Crystal record: MgTl2FeF6 (Cmmm)

The starting structure is that of K2MgCuF6 (P4/mmm), with Cu replaced by Fe, and K replaced by Tl.

VASP relaxed the atoms and the lattice in PBE+U, with PBE PAW potentials (F, Mg, Fe_pv, Tl_d), a 520 eV cutoff, Gaussian smearing of 0.05 eV, U = 5.3 eV on Fe d and 6×6×3 k-points along the computed cell's own vectors. r2SCAN was run once at that geometry, with no U, from the same starting spins. The spins are collinear and spin–orbit coupling is left out, so no moment has an orbital part. An atom's moment is the part within a sphere round it, so the atoms' moments needn't add up to the cell's. In a test, such moments on V to Ni lay typically 0.2 to 0.4 μB from measured ordered moments. In a test, a search of spin orders like the one below ended with antiparallel spins for three in four known antiferromagnets, and with parallel ones for seven in eight ferromagnets.

Computing times, on virtual CPUs of a shared Intel Xeon server
Method | k-points | Work | Runs | Total CPU time
PBE+U (VASP) | 6×6×3 | 1 cell of 10 atoms, relaxed | 13 | 4.1 h
r2SCAN (VASP) | 6×6×3 | 1 cell of 10 atoms, fixed geometry | 1 | 38 min
A total includes any relaxation, mostly from another method's geometry, and further runs for band edges, spin states, other properties or references, whose cells and meshes can differ.

The PBE+U formation energy is against the pure elements, each relaxed by the same method but with no U on Fe. It includes the fitted corrections of Wang et al. (2021) that the Materials Project uses: −0.462 eV for each F and −2.256 eV for each Fe. In a test on known compounds, such values lay typically 0.05 eV per atom from measured enthalpies, and over 0.18 in one case of ten. It doesn't show whether the crystal is stable against other compounds.

The crystal is orthorhombic, Cmmm (No. 65), with a = 5.874 Å, b = 5.956 Å, c = 8.459 Å. These and the sites are of the conventional cell, and the computed one has 10 atoms.

Element | Site | Position | Spin moment in PBE+U (μB) | Spin moment in r2SCAN (μB)
F | 4l | 0, 1/2, 0.2603 | 0.02 | 0.02
F | 4e | 1/4, 1/4, 0 | 0.04 | 0.07
F | 4f | 1/4, 1/4, 1/2 | 0.00 | 0.00
Mg | 2c | 0, 1/2, 1/2 | 0.00 | 0.00
Fe | 2b | 0, 1/2, 0 | 3.80 | 3.72
Tl | 4k | 0, 0, 0.2548 | 0.00 | 0.00

Property | Method and value
Net spin moment of the 10-atom cell | PBE+U gives 4.00 μB, r2SCAN gives 4.00 μB
Formation energy | PBE+U gives −2.737 eV/atom
Volume | PBE+U gives 14.80 Å³ per atom

In PBE+U the state given has parallel spins, and a gap at the computed k-points. Its spins started with sizes of 5 μB on Fe. The crystal was first relaxed from a start with parallel spins, and two other patterns of signs were then tried at that geometry. The first state was taken further. The nearest other had antiparallel spins that cancel, and lay within 1 meV per atom of Fe of it, above or below. So small a difference leaves the true order open. While the symmetry was kept, the lowest of these states had partly filled d levels and no gap. So it was relaxed again with no symmetry, which lets the d orbitals fill otherwise. That lowered it by 108 meV per atom, and gave the structure and values here. The orders weren't compared again. Any distortions of under 0.02 Å were then averaged out. The crystal started in the space group P4/mmm and ended in Cmmm. That change may belong to this one state at 0 K, and need not be seen in a sample.